Relaxed structures: CrFe4Rh

In CrFe4Rh, a fraction x of the Cr atoms was replaced by Mo. Every composition used one cell of 24 atoms with 4 of these sites, and the atoms and the lattice relaxed.

CrFe4Rh (F-43m), spin-polarized, relaxed in r2SCAN:
{"group": "F-43m", "cell": {"a": 6.785}, "sites": [["Cr", "4a", 0, 0, 0], ["Fe", "16e", 0.1257, 0.1257, 0.3743], ["Rh", "4d", 0.25, 0.25, 0.75]]}

Cr3MoFe16Rh4 (P-43m), spin-polarized, relaxed in PBEsol (doubtful):
{"group": "P-43m", "cell": {"a": 6.521}, "sites": [["Cr", "3c", 0, 0.5, 0.5], ["Fe", "4e", 0.3756, 0.3756, 0.3756], ["Fe", "12i", 0.1251, 0.1251, 0.3763], ["Mo", "1a", 0, 0, 0], ["Rh", "4e", 0.2518, 0.2518, 0.7482]]}

CrMoFe8Rh2 (P-4m2), spin-polarized, relaxed in r2SCAN (doubtful):
{"group": "P-4m2", "cell": {"a": 4.779, "c": 6.768}, "sites": [["Cr", "1c", 0.5, 0.5, 0.5], ["Fe", "4j", 0, 0.2487, 0.6277], ["Fe", "4k", 0.249, 0.5, 0.8771], ["Mo", "1a", 0, 0, 0], ["Rh", "2g", 0, 0.5, 0.2602]]}

CrMoFe8Rh2 (P-4m2), spin-polarized, relaxed in PBEsol (doubtful):
{"group": "P-4m2", "cell": {"a": 4.617, "c": 6.53}, "sites": [["Cr", "1c", 0.5, 0.5, 0.5], ["Fe", "4j", 0, 0.2497, 0.6236], ["Fe", "4k", 0.2517, 0.5, 0.8744], ["Mo", "1a", 0, 0, 0], ["Rh", "2g", 0, 0.5, 0.2532]]}

CrMo3Fe16Rh4 (P-43m), spin-polarized, relaxed in PBEsol (doubtful):
{"group": "P-43m", "cell": {"a": 6.539}, "sites": [["Cr", "1b", 0.5, 0.5, 0.5], ["Fe", "4e", 0.1246, 0.1246, 0.8754], ["Fe", "12i", 0.1254, 0.376, 0.624], ["Mo", "3d", 0, 0, 0.5], ["Rh", "4e", 0.2515, 0.2515, 0.2515]]}

MoFe4Rh (F-43m), spin-polarized, relaxed in r2SCAN (doubtful):
{"group": "F-43m", "cell": {"a": 6.713}, "sites": [["Fe", "16e", 0.1254, 0.1254, 0.3746], ["Mo", "4a", 0, 0, 0], ["Rh", "4d", 0.25, 0.25, 0.75]]}

MoFe4Rh (F-43m), spin-polarized, relaxed in PBEsol (doubtful):
{"group": "F-43m", "cell": {"a": 6.549}, "sites": [["Fe", "16e", 0.1245, 0.1245, 0.3755], ["Mo", "4a", 0, 0, 0], ["Rh", "4d", 0.25, 0.25, 0.75]]}
